Relaxed structures: TiSnS3Se

One point defect at a time was put into TiSnS3Se: S vacancy (site 3 of 3); Se-on-Ti antisite. The perfect cell has 24 atoms. Its lattice was held, and the atoms relaxed.

TiSnS3Se (P3m1), relaxed in PBE+D3(BJ) (GPAW):
{"group": "P3m1", "cell": {"a": 3.572, "c": 11.457}, "sites": [["S", "1b", "1/3", "2/3", 0.8801], ["S", "1c", "2/3", "1/3", 0.1145], ["S", "1c", "2/3", "1/3", 0.6397], ["Se", "1b", "1/3", "2/3", 0.3613], ["Sn", "1a", 0, 0, 0.5075], ["Ti", "1a", 0, 0, 0.9969]]}

A neutral S vacancy (site 3 of 3) in TiSnS3Se (P3m1), 24-atom cell, spin-polarized, relaxed in PBE+D3(BJ) (GPAW):
{"group": "P3m1", "cell": {"a": 7.144, "c": 11.457}, "sites": [["S", "1a", 0, 0, 0.3593], ["S", "1b", "1/3", "2/3", 0.1436], ["S", "3d", 0.007, 0.5035, 0.8831], ["S", "3d", 0.3209, 0.1604, 0.1043], ["S", "3d", 0.5025, 0.0051, 0.3619], ["Se", "1b", "1/3", "2/3", 0.6371], ["Se", "3d", 0.3288, 0.1644, 0.6402], ["Sn", "1c", "2/3", "1/3", 0.4982], ["Sn", "3d", 0.1665, 0.3329, 0.4919], ["Ti", "1c", "2/3", "1/3", 0.9946], ["Ti", "3d", 0.1882, 0.3763, 0.0124]]}

A neutral Se-on-Ti antisite in TiSnS3Se (P3m1), 24-atom cell, relaxed in PBE+D3(BJ) (GPAW):
24
Lattice="7.1436 0 0 -3.5718 6.1865 0 0 0 11.4574" pbc="T T T"
Ti -1.65 3.193 0.006
Se 3.38 6.106 0.027
Ti 3.453 0.07 0.076
Ti 1.804 2.972 0.086
S 3.494 2.028 1.429
S -0.06 2.113 1.395
S -1.782 5.102 1.398
S 1.729 5.141 1.391
S 5.364 1.053 4.149
S 0.018 4.144 4.132
S 3.585 4.134 4.149
S 1.798 1.048 4.151
Sn 0.01 0.016 5.658
Sn 3.585 0.017 5.661
Sn -1.773 3.11 5.66
Sn 1.798 3.111 5.661
Se 0.013 2.081 7.325
Se 3.588 2.081 7.348
Se -1.773 5.173 7.325
Se 1.795 5.171 7.326
S 1.813 1.066 10.135
S -0.031 4.132 10.125
S 5.282 1.018 10.158
S 3.506 4.087 10.161
